Relaxed structures: Y3AlSe2

Films of Y3AlSe2 with (001) faces were cut to different thicknesses. Each has the bulk's composition, and bare surfaces. Indices refer to the conventional cell of the ordered crystal (Immm). The in-plane lattice was held at the bulk's, and all atoms relaxed.

Y3AlSe2 (Immm), relaxed in PBEsol (our DFT code):
{"group": "Immm", "cell": {"a": 3.929, "b": 5.788, "c": 12.696}, "sites": [["Al", "2d", 0, 0.5, 0], ["Se", "4j", 0, 0.5, 0.3339], ["Y", "2a", 0, 0, 0], ["Y", "4i", 0, 0, 0.3277]]}

Y3AlSe2 (Immm), relaxed in r2SCAN-L (VASP):
{"group": "Immm", "cell": {"a": 3.986, "b": 5.857, "c": 12.822}, "sites": [["Al", "2d", 0, 0.5, 0], ["Se", "4j", 0, 0.5, 0.3322], ["Y", "2a", 0, 0, 0], ["Y", "4i", 0, 0, 0.3317]]}

Y3AlSe2 (Immm), relaxed in LDA (CP2K):
{"group": "Immm", "cell": {"a": 3.893, "b": 5.721, "c": 12.544}, "sites": [["Al", "2d", 0, 0.5, 0], ["Se", "4j", 0, 0.5, 0.3339], ["Y", "2a", 0, 0, 0], ["Y", "4i", 0, 0, 0.3278]]}

The (001) surface of Y3AlSe2 (Immm), 6.3 Å film, relaxed in r2SCAN (our DFT code):
6
Lattice="5.873 0 0 0 3.9919 0 0 0 17.3757" pbc="T T F"
Se 2.937 0 6.511
Y 0 0 6.67
Al 0 1.996 8.688
Y 2.937 1.996 8.688
Y 0 0 10.705
Se 2.937 0 10.865

The (001) surface of Y3AlSe2 (Immm), 6.3 Å film, relaxed in PBEsol (our DFT code):
6
Lattice="5.7876 0 0 0 3.9291 0 0 0 17.3757" pbc="T T F"
Se 2.894 0 6.526
Y 0 0 6.662
Al 0 1.965 8.688
Y 2.894 1.965 8.688
Y 0 0 10.714
Se 2.894 0 10.85

The (001) surface of Y3AlSe2 (Immm), 6.3 Å film, relaxed in LDA (CP2K):
6
Lattice="5.7206 0 0 0 3.8933 0 0 0 17.3757" pbc="T T F"
Se 2.86 0 6.557
Y 0 0 6.695
Al 0 1.947 8.688
Y 2.86 1.947 8.688
Y 0 0 10.68
Se 2.86 0 10.818

The (001) surface of Y3AlSe2 (Immm), 12.7 Å film, relaxed in r2SCAN (our DFT code):
12
Lattice="5.873 0 0 0 3.9919 0 0 0 23.7237" pbc="T T F"
Se 2.937 0 6.461
Y 0 0 6.679
Y 2.937 1.996 8.562
Al 0 1.996 8.707
Se 2.937 0 10.787
Y 0 0 10.863
Se 0 1.996 12.937
Y 2.937 1.996 12.861
Al 2.937 0 15.017
Y 0 0 15.161
Y 2.937 1.996 17.045
Se 0 1.996 17.263

The (001) surface of Y3AlSe2 (Immm), 12.7 Å film, relaxed in PBEsol (our DFT code):
12
Lattice="5.7876 0 0 0 3.9291 0 0 0 23.7237" pbc="T T F"
Se 2.894 0 6.517
Y 0 0 6.715
Y 2.894 1.965 8.617
Al 0 1.965 8.758
Se 2.894 0 10.771
Y 0 0 10.923
Y 2.894 1.965 12.801
Se 0 1.965 12.952
Al 2.894 0 14.965
Y 0 0 15.107
Y 2.894 1.965 17.009
Se 0 1.965 17.207

The (001) surface of Y3AlSe2 (Immm), 12.7 Å film, relaxed in LDA (CP2K):
12
Lattice="5.7206 0 0 0 3.8933 0 0 0 23.7237" pbc="T T F"
Se 2.86 0 6.594
Y 0 0 6.773
Y 2.86 1.947 8.669
Al 0 1.947 8.782
Se 2.86 0 10.792
Y 0 0 10.923
Y 2.86 1.947 12.801
Se 0 1.947 12.932
Al 2.86 0 14.941
Y 0 0 15.055
Y 2.86 1.947 16.951
Se 0 1.947 17.129

The (001) surface of Y3AlSe2 (Immm), 19.0 Å film, relaxed in r2SCAN (our DFT code):
18
Lattice="5.873 0 0 0 3.9919 0 0 0 30.0717" pbc="T T F"
Se 2.937 0 6.41
Y 0 0 6.629
Y 2.937 1.996 8.515
Al 0 1.996 8.656
Se 2.937 0 10.748
Y 0 0 10.806
Y 2.937 1.996 12.848
Se 0 1.996 12.881
Y 0 0 15.036
Al 2.937 0 15.036
Se 0 1.996 17.191
Y 2.937 1.996 17.224
Y 0 0 19.265
Se 2.937 0 19.324
Al 0 1.996 21.416
Y 2.937 1.996 21.557
Y 0 0 23.443
Se 2.937 0 23.662

The (001) surface of Y3AlSe2 (Immm), 19.0 Å film, relaxed in PBEsol (our DFT code):
18
Lattice="5.7876 0 0 0 3.9291 0 0 0 30.0717" pbc="T T F"
Se 2.894 0 6.511
Y 0 0 6.706
Y 2.894 1.965 8.614
Al 0 1.965 8.749
Se 2.894 0 10.778
Y 0 0 10.906
Y 2.894 1.965 12.834
Se 0 1.965 12.933
Y 0 0 15.036
Al 2.894 0 15.036
Se 0 1.965 17.139
Y 2.894 1.965 17.237
Y 0 0 19.166
Se 2.894 0 19.293
Al 0 1.965 21.323
Y 2.894 1.965 21.457
Y 0 0 23.365
Se 2.894 0 23.56

The (001) surface of Y3AlSe2 (Immm), 19.0 Å film, relaxed in LDA (CP2K):
18
Lattice="5.7206 0 0 0 3.8933 0 0 0 30.0717" pbc="T T F"
Se 2.86 0 6.63
Y 0 0 6.807
Y 2.86 1.947 8.707
Al 0 1.947 8.816
Se 2.86 0 10.835
Y 0 0 10.95
Y 2.86 1.947 12.867
Se 0 1.947 12.957
Y 0 0 15.036
Al 2.86 0 15.036
Se 0 1.947 17.114
Y 2.86 1.947 17.205
Y 0 0 19.121
Se 2.86 0 19.237
Al 0 1.947 21.255
Y 2.86 1.947 21.365
Y 0 0 23.264
Se 2.86 0 23.442
